Relaxed structures: Sc2O3

The amount of N in Sc2O3 was varied, by putting it in place of one O atom (6-fold site) in cells of 30, 15 and 10 atoms. In each cell the atoms and the lattice relaxed.

N substituting for O (6-fold site) in Sc2O3 (P-3m1), 5.56% N, spin-polarized, relaxed in PBEsol (Quantum ESPRESSO):
{"group": "P-31m", "cell": {"a": 5.816, "c": 11.066}, "sites": [["N", "1a", 0, 0, 0], ["O", "1b", 0, 0, 0.5], ["O", "2c", "1/3", "2/3", 0], ["O", "2d", "1/3", "2/3", 0.5], ["O", "6k", 0, 0.3306, 0.8234], ["O", "6k", 0, 0.3347, 0.3238], ["Sc", "6k", 0, 0.3329, 0.6244], ["Sc", "6k", 0, 0.3365, 0.1234]]}

N substituting for O (6-fold site) in Sc2O3 (P-3m1), 11.1% N, spin-polarized, relaxed in PBEsol (Quantum ESPRESSO):
{"group": "P-31m", "cell": {"a": 5.826, "c": 5.534}, "sites": [["N", "1a", 0, 0, 0], ["O", "2c", "1/3", "2/3", 0], ["O", "6k", 0, 0.3323, 0.3528], ["Sc", "6k", 0, 0.3356, 0.7532]]}

N substituting for O (6-fold site) in Sc2O3 (P-3m1), 16.7% N, spin-polarized, relaxed in PBEsol (Quantum ESPRESSO):
10
Lattice="3.359 0 0 -1.6795 2.909 0 0 0 11.1674" pbc="T T T"
N 0 0 0
Sc 0 1.939 1.39
O 1.68 0.97 2.004
O 0 1.939 3.636
Sc 1.68 0.97 4.207
O 0 0 5.584
Sc 0 1.939 6.96
O 1.68 0.97 7.532
O 0 1.939 9.164
Sc 1.68 0.97 9.777
